MgAl2Nb6C3 (Cc)

MgAl2Nb6C3 was modelled from MgTi2C (R3m) by replacing Ti by Nb, then replacing 66.7% of the Mg by Al in an ordered pattern, then rearranging the Al and Mg atoms into a pattern of space group Cc.

Method
Our DFT code relaxed the cell in r2SCAN, with our DFT code's soft PAW datasets, plane waves to 500 eV, Gaussian smearing of 0.1 eV. That geometry also served for the hybrid HSE06 (our DFT code). A copy was also relaxed with the machine-learned potential PET-MAD-S 1.6.

Computing times, on virtual CPUs of a shared AMD EPYC server
Method | k-points | One run
r2SCAN (our DFT code) | 7×7×2 | 1.9 min on 2 CPUs
r2SCAN (VASP) | 7×7×2 | not given
MS-PBEl (VASP) | 7×7×2 | not given
r2SCAN+D3(BJ) (our DFT code) | 7×7×2 | 80 s on 2 CPUs
HSE06 (our DFT code) | 7×7×2 | 2.1 min on 8 CPUs
PET-MAD-S 1.6 | n/a | under 1 s on 1 CPU
One run is the wall time to compute the 24-atom cell from scratch, at fixed geometry with those k-points, plus any analysis of its bands, orbitals and charges, which differs between methods.

The formation energy's elemental references include diamond-cubic C. HSE06 tends to make a metal's bands too wide and its moments too large, so a GGA is often nearer to measurement. The density of states is a broadened average over interpolated bands, and can be 20% or more from the value at the Fermi level itself.

Properties
Property | r2SCAN | HSE06 | PET-MAD-S 1.6
Formation energy (eV/atom) | −0.535 | n/a | −0.520
Volume per atom (Å³) | 14.94 | n/a | 14.90
Bulk modulus (GPa) | n/a | n/a | 157
Density of states within 0.4 eV of E_F (states/eV per atom) | 0.36 | 0.31 | n/a

It has no band gap in r2SCAN, and the states at the Fermi level are mainly Nb d. It has none in HSE06 either.

Stability
At 0 K, PET-MAD-S 1.6 finds no imaginary vibration at the zone centre.

Structure
The crystal is monoclinic, Cc (No. 9), with a = 5.384 Å, b = 9.323 Å, c = 14.399 Å, β = 97.1°. Its sites are C 4a (0.334, 0.250, 0.7515), 4a (0.333, 0.083, 0.2500), 4a (0.334, 0.417, 0.2515); Al 4a (0.249, 0.250, 0.4994), 4a (0.250, 0.583, 0.4994); Mg 4a (0.249, 0.083, 0); Nb 4a (0.136, 0.252, 0.1635), 4a (0.141, 0.583, 0.1635), 4a (0.136, 0.085, 0.6643), 4a (0.032, 0.417, 0.3375), 4a (0.028, 0.085, 0.3374), 4a (0.027, 0.748, 0.3375).